Crystal record: Ba3SrMg4Ag4 (Amm2)

This crystal was modelled from BaMgAg (I4/mmm) by replacing 25% of the Ba by Sr in an ordered pattern.

Method
VASP relaxed the cell in r2SCAN, with PBE PAW potentials (Mg, Sr_sv, Ag, Ba_sv_GW), a 520 eV cutoff, Gaussian smearing of 0.1 eV. A copy was also relaxed with PBEsol (VASP) and the machine-learned potential PET-OMat-S.

Computing times, on virtual CPUs of a shared Intel Xeon server
Method | k-points | One run
r2SCAN (VASP) | 5×5×5 | 3.9 min on 8 CPUs
PBEsol (VASP) | 5×5×5 | 3.4 min on 4 CPUs
PET-OMat-S | n/a | under 1 s on 1 CPU
One run is the wall time to compute the 12-atom cell from scratch, at fixed geometry with those k-points, plus any analysis of its bands, orbitals and charges, which differs between methods.

The density of states is a broadened average over interpolated bands, and can be 20% or more from the value at the Fermi level itself.

Structure
data_Ba3SrMg4Ag4
_symmetry_space_group_name_H-M 'Amm2'
_symmetry_Int_Tables_number 38
_cell_length_a 6.662
_cell_length_b 6.639
_cell_length_c 16.741
_cell_angle_alpha 90
_cell_angle_beta 90
_cell_angle_gamma 90
loop_
_atom_site_label
_atom_site_fract_x
_atom_site_fract_y
_atom_site_fract_z
Mg1 0.2465 0.2509 0.4986
Ag1 0 0 0.6039
Ag2 0.5 0 0.0975
Ag3 0.5 0 0.8982
Ag4 0 0 0.3984
Sr1 0 0 0.8352
Ba1 0.5 0 0.3294
Ba2 0.5 0 0.6701
Ba3 0 0 0.1728

Properties
Property | r2SCAN | PBEsol | PET-OMat-S
Formation energy (eV/atom) | −0.188 | −0.193 | −0.217
Volume per atom (Å³) | 30.85 | 29.47 | 30.93
Bulk modulus (GPa) | n/a | n/a | 23
Density of states within 0.4 eV of E_F (states/eV per atom) | 0.68 | 0.72 | n/a

It has no band gap in r2SCAN.

Stability
At 0 K, PET-OMat-S finds no imaginary vibration in a supercell of 48 atoms.